Relaxed structures: InGaNAs

A uniaxial stress strained InGaNAs along [11-20]. Positive strain is tensile. Indices refer to the conventional cell of the ordered crystal (R3m). The atoms and the rest of the lattice relaxed, so that the only stress is the imposed one.

InGaNAs (R3m), -3% uniaxial strain along [11-20], relaxed in PBEsol (VASP):
{"group": "Cm", "cell": {"a": 6.32, "b": 3.507, "c": 7.005, "beta": 108.1}, "sites": [["As", "2a", 0.0102, 0, 0.0382], ["Ga", "2a", 0.1378, 0, 0.4159], ["In", "2a", 0.1068, 0.5, 0.8113], ["N", "2a", 0.4951, 0, 0.4846]]}

InGaNAs (R3m), -1.5% uniaxial strain along [11-20], relaxed in PBEsol (VASP):
{"group": "Cm", "cell": {"a": 6.289, "b": 3.561, "c": 6.965, "beta": 107.82}, "sites": [["As", "2a", 0.0112, 0, 0.0369], ["Ga", "2a", 0.1381, 0, 0.4158], ["In", "2a", 0.1056, 0.5, 0.8124], ["N", "2a", 0.4951, 0, 0.4849]]}

InGaNAs (R3m), +1.5% uniaxial strain along [11-20], relaxed in PBEsol (VASP):
{"group": "Cm", "cell": {"a": 6.245, "b": 3.669, "c": 6.882, "beta": 107.32}, "sites": [["As", "2a", 0.4872, 0.5, 0.9655], ["Ga", "2a", 0.361, 0.5, 0.5842], ["In", "2a", 0.3964, 0, 0.1854], ["N", "2a", 0.0054, 0.5, 0.5149]]}

InGaNAs (R3m), +3% uniaxial strain along [11-20], relaxed in PBEsol (VASP):
{"group": "Cm", "cell": {"a": 6.222, "b": 3.723, "c": 6.835, "beta": 107.05}, "sites": [["As", "2a", 0.4862, 0.5, 0.9668], ["Ga", "2a", 0.3605, 0.5, 0.5846], ["In", "2a", 0.3974, 0, 0.184], ["N", "2a", 0.0059, 0.5, 0.5147]]}

InGaNAs (R3m), +3% uniaxial strain along [11-20], other dimensions held, relaxed in PBEsol (VASP):
{"group": "Cm", "cell": {"a": 6.261, "b": 3.723, "c": 6.926, "beta": 107.54}, "sites": [["As", "2a", 0.485, 0.5, 0.9674], ["Ga", "2a", 0.3618, 0.5, 0.5846], ["In", "2a", 0.3967, 0, 0.1845], ["N", "2a", 0.0065, 0.5, 0.5135]]}
